Relaxed structures: CaPd7

In CaPd7, every Ca atom was replaced by Sr or Y. Each began in the structure of CaPd7, and the atoms and the lattice relaxed within its symmetry.

CaPd7 (Fm-3m), relaxed in SG4 (VASP):
{"group": "Fm-3m", "cell": {"a": 7.892}, "sites": [["Ca", "4a", 0, 0, 0], ["Pd", "4b", 0, 0, 0.5], ["Pd", "24d", 0, 0.25, 0.25]]}

CaPd7 (Fm-3m), relaxed in LDA (Quantum ESPRESSO):
{"group": "Fm-3m", "cell": {"a": 7.817}, "sites": [["Ca", "4a", 0, 0, 0], ["Pd", "4b", 0, 0, 0.5], ["Pd", "24d", 0, 0.25, 0.25]]}

CaPd7 (Fm-3m), relaxed in r2SCAN+D3(BJ)-ATM+SOC (our DFT code):
{"group": "Fm-3m", "cell": {"a": 7.936}, "sites": [["Ca", "4a", 0, 0, 0], ["Pd", "4b", 0, 0, 0.5], ["Pd", "24d", 0, 0.25, 0.25]]}

CaPd7 (Fm-3m), relaxed in HSE12 (our DFT code):
{"group": "Fm-3m", "cell": {"a": 7.974}, "sites": [["Ca", "4a", 0, 0, 0], ["Pd", "4b", 0, 0, 0.5], ["Pd", "24d", 0, 0.25, 0.25]]}

SrPd7 (Fm-3m), relaxed in PBEsol (our DFT code):
{"group": "Fm-3m", "cell": {"a": 7.988}, "sites": [["Pd", "4b", 0, 0, 0.5], ["Pd", "24d", 0, 0.25, 0.25], ["Sr", "4a", 0, 0, 0]]}

SrPd7 (Fm-3m), relaxed in SG4 (VASP):
{"group": "Fm-3m", "cell": {"a": 7.992}, "sites": [["Pd", "4b", 0, 0, 0.5], ["Pd", "24d", 0, 0.25, 0.25], ["Sr", "4a", 0, 0, 0]]}

SrPd7 (Fm-3m), relaxed in LDA (Quantum ESPRESSO):
{"group": "Fm-3m", "cell": {"a": 7.913}, "sites": [["Pd", "4b", 0, 0, 0.5], ["Pd", "24d", 0, 0.25, 0.25], ["Sr", "4a", 0, 0, 0]]}

SrPd7 (Fm-3m), relaxed in r2SCAN+D3(BJ)-ATM+SOC (our DFT code):
{"group": "Fm-3m", "cell": {"a": 8.044}, "sites": [["Pd", "4b", 0, 0, 0.5], ["Pd", "24d", 0, 0.25, 0.25], ["Sr", "4a", 0, 0, 0]]}

SrPd7 (Fm-3m), relaxed in HSE06 (our DFT code):
{"group": "Fm-3m", "cell": {"a": 8.084}, "sites": [["Pd", "4b", 0, 0, 0.5], ["Pd", "24d", 0, 0.25, 0.25], ["Sr", "4a", 0, 0, 0]]}

SrPd7 (Fm-3m), relaxed in HSE12 (our DFT code):
{"group": "Fm-3m", "cell": {"a": 8.083}, "sites": [["Pd", "4b", 0, 0, 0.5], ["Pd", "24d", 0, 0.25, 0.25], ["Sr", "4a", 0, 0, 0]]}

YPd7 (Fm-3m), relaxed in SG4 (VASP):
{"group": "Fm-3m", "cell": {"a": 7.923}, "sites": [["Pd", "4b", 0, 0, 0.5], ["Pd", "24d", 0, 0.25, 0.25], ["Y", "4a", 0, 0, 0]]}

YPd7 (Fm-3m), relaxed in LDA (Quantum ESPRESSO):
{"group": "Fm-3m", "cell": {"a": 7.857}, "sites": [["Pd", "4b", 0, 0, 0.5], ["Pd", "24d", 0, 0.25, 0.25], ["Y", "4a", 0, 0, 0]]}

YPd7 (Fm-3m), relaxed in r2SCAN+D3(BJ)-ATM+SOC (our DFT code):
{"group": "Fm-3m", "cell": {"a": 7.971}, "sites": [["Pd", "4b", 0, 0, 0.5], ["Pd", "24d", 0, 0.25, 0.25], ["Y", "4a", 0, 0, 0]]}

YPd7 (Fm-3m), relaxed in HSE12 (our DFT code):
{"group": "Fm-3m", "cell": {"a": 7.999}, "sites": [["Pd", "4b", 0, 0, 0.5], ["Pd", "24d", 0, 0.25, 0.25], ["Y", "4a", 0, 0, 0]]}

SrPd7 (Fm-3m), held on the lattice of CaPd7, relaxed in r2SCAN (our DFT code):
{"group": "Fm-3m", "cell": {"a": 7.962}, "sites": [["Pd", "4b", 0, 0, 0.5], ["Pd", "24d", 0, 0.25, 0.25], ["Sr", "4a", 0, 0, 0]]}

SrPd7 (Fm-3m), held on the lattice of CaPd7, relaxed in PBEsol (our DFT code):
{"group": "Fm-3m", "cell": {"a": 7.89}, "sites": [["Pd", "4b", 0, 0, 0.5], ["Pd", "24d", 0, 0.25, 0.25], ["Sr", "4a", 0, 0, 0]]}

SrPd7 (Fm-3m), held on the lattice of CaPd7, relaxed in SG4 (VASP):
{"group": "Fm-3m", "cell": {"a": 7.892}, "sites": [["Pd", "4b", 0, 0, 0.5], ["Pd", "24d", 0, 0.25, 0.25], ["Sr", "4a", 0, 0, 0]]}

SrPd7 (Fm-3m), held on the lattice of CaPd7, relaxed in LDA (Quantum ESPRESSO):
{"group": "Fm-3m", "cell": {"a": 7.817}, "sites": [["Pd", "4b", 0, 0, 0.5], ["Pd", "24d", 0, 0.25, 0.25], ["Sr", "4a", 0, 0, 0]]}

SrPd7 (Fm-3m), held on the lattice of CaPd7, relaxed in r2SCAN+D3(BJ)-ATM+SOC (our DFT code):
{"group": "Fm-3m", "cell": {"a": 7.936}, "sites": [["Pd", "4b", 0, 0, 0.5], ["Pd", "24d", 0, 0.25, 0.25], ["Sr", "4a", 0, 0, 0]]}

SrPd7 (Fm-3m), held on the lattice of CaPd7, relaxed in HSE06 (our DFT code):
{"group": "Fm-3m", "cell": {"a": 7.977}, "sites": [["Pd", "4b", 0, 0, 0.5], ["Pd", "24d", 0, 0.25, 0.25], ["Sr", "4a", 0, 0, 0]]}

SrPd7 (Fm-3m), held on the lattice of CaPd7, relaxed in HSE12 (our DFT code):
{"group": "Fm-3m", "cell": {"a": 7.974}, "sites": [["Pd", "4b", 0, 0, 0.5], ["Pd", "24d", 0, 0.25, 0.25], ["Sr", "4a", 0, 0, 0]]}
